Relaxed structures: In2PSb

In In2PSb, every In atom was replaced by Al or Ga. Each began in the structure of In2PSb, and the atoms and the lattice relaxed within its symmetry.

Ga2PSb (P-4m2), held on the lattice of In2PSb, relaxed in PBE (VASP):
{"group": "P-4m2", "cell": {"a": 4.448, "c": 6.314}, "sites": [["Ga", "2g", 0, 0.5, 0.273], ["P", "1d", 0, 0, 0.5], ["Sb", "1b", 0.5, 0.5, 0]]}
